Relaxed structures: Pb3O4

In Pb3O4, one Pb atom in 12 (3-fold site) was replaced by Al, P or Ge. All runs used one cell of 28 atoms, in which the atoms and the lattice relaxed.

Pb3O4 (P42/mbc), relaxed in HISS+SOC:
{"group": "P4_2/mbc", "cell": {"a": 8.878, "c": 6.513}, "sites": [["O", "8g", 0.1692, 0.3308, 0.25], ["O", "8h", 0.0975, 0.6276, 0.5], ["Pb", "4d", 0, 0.5, 0.25], ["Pb", "8h", 0.1469, 0.1656, 0.5]]}

Al substituting for Pb (3-fold site) in Pb3O4 (P42/mbc), 1 in 12, relaxed in r2SCAN:
28
Lattice="0 0 6.7738 9.6137 -0.1877 0 -0.2011 7.7376 0" pbc="T T T"
Pb 6.513 0.712 0
O 0.958 1.45 0
Al 2.476 2.356 0
O 5.839 2.96 0
O 2.896 4.143 0
Pb 7.71 4.608 0
Pb 2.878 6.449 0
O 8.429 6.916 0
O 3.312 1.948 1.495
Pb 0.027 0.293 1.7
O 7.86 1.296 1.739
Pb 4.646 3.718 1.732
O 6.32 5.188 1.681
O 1.46 6.597 1.719
Pb 3.226 0.651 3.387
O 0.974 1.321 3.387
O 5.547 2.574 3.387
Pb 7.785 2.825 3.387
O 3.609 4.786 3.387
Pb 1.266 5.053 3.387
O 8.643 6.587 3.387
Pb 6.364 6.678 3.387
O 7.86 1.296 5.035
Pb 4.646 3.718 5.042
Pb 0.027 0.293 5.074
O 6.32 5.188 5.093
O 1.46 6.597 5.055
O 3.312 1.948 5.279

Al substituting for Pb (3-fold site) in Pb3O4 (P42/mbc), 1 in 12, relaxed in PBEsol:
28
Lattice="0 0 6.808 9.6367 -0.1827 0 -0.2008 7.5724 0" pbc="T T T"
Pb 6.543 0.631 0
O 0.936 1.467 0
Al 2.499 2.3 0
O 5.837 2.881 0
O 2.975 4.08 0
Pb 7.702 4.462 0
Pb 2.898 6.39 0
O 8.458 6.766 0
O 3.327 1.856 1.493
Pb 0.029 0.306 1.713
Pb 4.652 3.634 1.746
O 6.334 5.092 1.692
O 1.482 6.463 1.735
O 7.852 1.27 1.758
Pb 3.217 0.575 3.404
O 0.978 1.344 3.404
O 5.55 2.482 3.404
Pb 7.775 2.816 3.404
O 3.601 4.696 3.404
Pb 1.258 4.917 3.404
O 8.685 6.424 3.404
Pb 6.4 6.593 3.404
O 7.852 1.27 5.049
Pb 0.029 0.306 5.095
Pb 4.652 3.634 5.062
O 6.334 5.092 5.116
O 1.482 6.463 5.073
O 3.327 1.856 5.315

Al substituting for Pb (3-fold site) in Pb3O4 (P42/mbc), 1 in 12, relaxed in r2SCAN+rVV10:
28
Lattice="0 0 6.7563 9.5802 -0.169 0 -0.189 7.5514 0" pbc="T T T"
Pb 6.473 0.629 0
O 0.918 1.464 0
Al 2.456 2.324 0
O 5.816 2.872 0
O 2.907 4.09 0
Pb 7.736 4.439 0
Pb 2.894 6.375 0
O 8.416 6.736 0
O 3.29 1.891 1.486
Pb 0.019 0.296 1.7
O 7.799 1.273 1.736
Pb 4.641 3.646 1.723
O 6.352 5.061 1.682
O 1.47 6.435 1.717
Pb 3.215 0.595 3.378
O 0.965 1.334 3.378
O 5.52 2.493 3.378
Pb 7.745 2.823 3.378
O 3.623 4.727 3.378
Pb 1.277 4.879 3.378
O 8.627 6.416 3.378
Pb 6.357 6.571 3.378
O 7.799 1.273 5.02
Pb 4.641 3.646 5.033
O 1.47 6.435 5.04
Pb 0.019 0.296 5.057
O 6.352 5.061 5.075
O 3.29 1.891 5.27

Al substituting for Pb (3-fold site) in Pb3O4 (P42/mbc), 1 in 12, relaxed in HSE06:
28
Lattice="0 0 6.7389 9.5575 -0.2056 0 -0.2105 7.9358 0" pbc="T T T"
Pb 6.489 0.819 0
O 0.985 1.428 0
Al 2.473 2.39 0
O 5.795 3.06 0
O 2.886 4.195 0
Pb 7.612 4.802 0
Pb 2.842 6.532 0
O 8.373 7.108 0
O 3.311 2.017 1.501
Pb 0.035 0.284 1.687
O 7.861 1.318 1.726
Pb 4.606 3.798 1.726
O 6.209 5.325 1.664
O 1.43 6.766 1.701
Pb 3.222 0.717 3.369
O 0.976 1.282 3.369
O 5.54 2.694 3.369
Pb 7.781 2.821 3.369
O 3.554 4.816 3.369
Pb 1.223 5.245 3.369
Pb 6.292 6.784 3.369
O 8.567 6.788 3.369
O 7.861 1.318 5.013
Pb 4.606 3.798 5.013
O 1.43 6.766 5.038
Pb 0.035 0.284 5.052
O 6.209 5.325 5.075
O 3.311 2.017 5.237

P substituting for Pb (3-fold site) in Pb3O4 (P42/mbc), 1 in 12, relaxed in r2SCAN:
28
Lattice="0 0 6.6817 8.5827 -0.0448 0 -0.0415 9.113 0" pbc="T T T"
O 1.267 1.059 0
Pb 5.557 1.42 0
P 1.75 2.651 0
O 5.468 3.701 0
O 3.087 5.494 0
Pb 7.258 5.858 0
Pb 2.974 7.757 0
O 7.485 8.261 0
O 2.757 2.629 1.273
Pb 4.222 4.572 1.643
Pb 8.556 0.046 1.684
O 7.011 1.51 1.705
O 5.817 6.093 1.695
O 1.515 7.757 1.715
O 0.789 1.323 3.341
Pb 3.104 1.415 3.341
Pb 7.288 2.995 3.341
O 4.832 3.234 3.341
O 3.335 5.692 3.341
Pb 1.079 6.243 3.341
Pb 5.453 7.531 3.341
O 7.717 7.95 3.341
Pb 8.556 0.046 4.998
O 7.011 1.51 4.977
Pb 4.222 4.572 5.039
O 5.817 6.093 4.987
O 1.515 7.757 4.966
O 2.757 2.629 5.409

P substituting for Pb (3-fold site) in Pb3O4 (P42/mbc), 1 in 12, relaxed in PBEsol:
28
Lattice="0 0 6.7169 8.5094 -0.0574 0 -0.0547 9.0682 0" pbc="T T T"
O 1.274 1.032 0
Pb 5.491 1.402 0
P 1.756 2.63 0
O 5.44 3.695 0
O 3.025 5.443 0
Pb 7.183 5.816 0
Pb 2.944 7.713 0
O 7.378 8.221 0
O 2.77 2.59 1.278
Pb 8.476 0.037 1.694
O 6.929 1.503 1.718
Pb 4.175 4.54 1.65
O 5.756 6.068 1.704
O 1.501 7.716 1.73
O 0.774 1.345 3.358
Pb 3.099 1.387 3.358
Pb 7.233 2.976 3.358
O 4.784 3.204 3.358
O 3.299 5.666 3.358
Pb 1.035 6.217 3.358
Pb 5.359 7.487 3.358
O 7.636 7.888 3.358
Pb 8.476 0.037 5.023
O 6.929 1.503 4.998
O 5.756 6.068 5.013
O 1.501 7.716 4.987
Pb 4.175 4.54 5.067
O 2.77 2.59 5.438

P substituting for Pb (3-fold site) in Pb3O4 (P42/mbc), 1 in 12, relaxed in r2SCAN+rVV10:
28
Lattice="0 0 6.6516 8.4211 -0.0379 0 -0.0335 9.0936 0" pbc="T T T"
O 1.258 1.045 0
Pb 5.414 1.423 0
P 1.697 2.647 0
O 5.398 3.703 0
O 2.993 5.47 0
Pb 7.177 5.849 0
Pb 2.966 7.727 0
O 7.314 8.248 0
O 2.704 2.639 1.272
Pb 4.148 4.565 1.633
Pb 8.388 0.049 1.675
O 6.86 1.519 1.704
O 5.726 6.092 1.684
O 1.504 7.73 1.708
O 0.78 1.328 3.326
Pb 3.088 1.406 3.326
Pb 7.198 3.005 3.326
O 4.748 3.23 3.326
O 3.286 5.705 3.326
Pb 1.03 6.22 3.326
Pb 5.306 7.519 3.326
O 7.568 7.933 3.326
O 6.86 1.519 4.947
O 1.504 7.73 4.943
Pb 8.388 0.049 4.976
Pb 4.148 4.565 5.018
O 5.726 6.092 4.968
O 2.704 2.639 5.379

P substituting for Pb (3-fold site) in Pb3O4 (P42/mbc), 1 in 12, relaxed in HSE06:
28
Lattice="0 0 6.6614 8.7124 -0.0446 0 -0.042 9.0794 0" pbc="T T T"
O 1.251 1.079 0
Pb 5.692 1.405 0
P 1.783 2.655 0
O 5.498 3.671 0
O 3.198 5.487 0
Pb 7.317 5.833 0
Pb 2.976 7.744 0
O 7.658 8.227 0
O 2.785 2.62 1.269
Pb 4.289 4.554 1.641
Pb 8.697 0.049 1.679
O 7.155 1.497 1.689
O 5.887 6.06 1.694
O 1.52 7.744 1.709
O 0.804 1.285 3.331
Pb 3.102 1.423 3.331
Pb 7.363 2.977 3.331
O 4.918 3.244 3.331
O 3.358 5.611 3.331
Pb 1.129 6.224 3.331
Pb 5.593 7.506 3.331
O 7.837 7.945 3.331
Pb 8.697 0.049 4.982
O 7.155 1.497 4.972
Pb 4.289 4.554 5.021
O 5.887 6.06 4.968
O 1.52 7.744 4.952
O 2.785 2.62 5.392

Ge substituting for Pb (3-fold site) in Pb3O4 (P42/mbc), 1 in 12, relaxed in r2SCAN:
28
Lattice="0 0 6.5943 8.6769 -0.0446 0 -0.0431 9.0064 0" pbc="T T T"
O 1.235 0.983 0
Pb 5.657 1.341 0
Ge 1.578 2.898 0
O 5.515 3.647 0
O 3.163 5.404 0
Pb 7.298 5.739 0
Pb 2.973 7.687 0
O 7.515 8.125 0
O 2.822 2.837 1.457
Pb -0.001 0.06 1.642
Pb 4.271 4.475 1.633
O 7.109 1.472 1.678
O 5.83 5.968 1.675
O 1.504 7.576 1.673
O 0.792 1.278 3.297
Pb 3.116 1.473 3.297
Pb 7.423 2.963 3.297
O 5.025 3.238 3.297
O 3.411 5.615 3.297
Pb 1.108 6.084 3.297
Pb 5.537 7.455 3.297
O 7.825 7.794 3.297
O 7.109 1.472 4.916
O 5.83 5.968 4.92
O 1.504 7.576 4.921
Pb -0.001 0.06 4.952
Pb 4.271 4.475 4.961
O 2.822 2.837 5.137

Ge substituting for Pb (3-fold site) in Pb3O4 (P42/mbc), 1 in 12, relaxed in PBEsol:
28
Lattice="0 0 6.633 8.7399 -0.0385 0 -0.038 8.824 0" pbc="T T T"
O 1.234 0.961 0
Pb 5.722 1.26 0
Ge 1.612 2.886 0
O 5.565 3.575 0
O 3.179 5.289 0
Pb 7.332 5.573 0
Pb 2.972 7.581 0
O 7.565 7.967 0
O 2.849 2.766 1.47
Pb 4.309 4.387 1.644
Pb 8.736 0.024 1.654
O 7.149 1.458 1.691
O 5.887 5.857 1.687
O 1.53 7.424 1.692
O 0.77 1.301 3.317
Pb 3.112 1.411 3.317
Pb 7.446 2.944 3.317
O 5.043 3.134 3.317
O 3.471 5.551 3.317
Pb 1.147 5.934 3.317
Pb 5.604 7.337 3.317
O 7.912 7.601 3.317
O 7.149 1.458 4.942
O 5.887 5.857 4.946
O 1.53 7.424 4.941
Pb 8.736 0.024 4.979
Pb 4.309 4.387 4.989
O 2.849 2.766 5.163

Ge substituting for Pb (3-fold site) in Pb3O4 (P42/mbc), 1 in 12, relaxed in r2SCAN+rVV10:
28
Lattice="0 0 6.5672 8.3829 -0.0419 0 -0.0382 9.1154 0" pbc="T T T"
O 1.234 0.972 0
Pb 5.392 1.409 0
Ge 1.482 2.896 0
O 5.381 3.718 0
O 2.996 5.446 0
Pb 7.131 5.856 0
Pb 2.946 7.727 0
O 7.206 8.241 0
O 2.727 2.866 1.453
Pb 8.375 0.016 1.632
Pb 4.131 4.535 1.623
O 6.842 1.497 1.68
O 5.648 6.058 1.663
O 1.465 7.653 1.662
O 0.795 1.268 3.284
Pb 3.105 1.507 3.284
Pb 7.265 2.981 3.284
O 4.884 3.307 3.284
O 3.277 5.673 3.284
Pb 0.99 6.179 3.284
Pb 5.257 7.527 3.284
O 7.529 7.914 3.284
Pb 8.375 0.016 4.936
O 6.842 1.497 4.887
Pb 4.131 4.535 4.944
O 5.648 6.058 4.904
O 1.465 7.653 4.905
O 2.727 2.866 5.115

Ge substituting for Pb (3-fold site) in Pb3O4 (P42/mbc), 1 in 12, relaxed in HSE06:
28
Lattice="0 0 6.5767 8.8019 -0.0517 0 -0.0514 8.9519 0" pbc="T T T"
O 1.206 0.999 0
Pb 5.789 1.31 0
Ge 1.622 2.905 0
O 5.54 3.602 0
O 3.26 5.383 0
Pb 7.344 5.681 0
Pb 2.967 7.653 0
O 7.671 8.057 0
O 2.864 2.833 1.462
Pb 0.006 0.06 1.638
Pb 4.325 4.441 1.632
O 7.241 1.449 1.665
O 5.888 5.911 1.673
O 1.505 7.545 1.668
O 0.802 1.248 3.288
Pb 3.116 1.468 3.288
Pb 7.487 2.935 3.288
O 5.094 3.228 3.288
O 3.447 5.546 3.288
Pb 1.157 6.051 3.288
Pb 5.661 7.402 3.288
O 7.936 7.755 3.288
Pb 0.006 0.06 4.938
O 7.241 1.449 4.911
Pb 4.325 4.441 4.945
O 5.888 5.911 4.904
O 1.505 7.545 4.909
O 2.864 2.833 5.115

Ge substituting for Pb (3-fold site) in Pb3O4 (P42/mbc), 1 in 12, relaxed in HISS+SOC:
28
Lattice="0 0 6.4806 8.7645 -0.0505 0 -0.0504 8.8643 0" pbc="T T T"
O 1.19 0.993 0
Pb 5.774 1.29 0
Ge 1.607 2.884 0
O 5.494 3.552 0
O 3.263 5.339 0
Pb 7.319 5.633 0
Pb 2.948 7.581 0
O 7.652 7.977 0
O 2.851 2.81 1.449
Pb 0.008 0.059 1.616
O 7.231 1.451 1.636
Pb 4.307 4.397 1.608
O 5.857 5.858 1.645
O 1.48 7.452 1.637
O 0.827 1.209 3.24
Pb 3.101 1.437 3.24
Pb 7.443 2.935 3.24
O 5.094 3.216 3.24
O 3.419 5.471 3.24
Pb 1.16 5.961 3.24
Pb 5.642 7.346 3.24
O 7.884 7.701 3.24
O 7.231 1.451 4.845
O 5.857 5.858 4.836
O 1.48 7.452 4.844
Pb 0.008 0.059 4.865
Pb 4.307 4.397 4.873
O 2.851 2.81 5.032
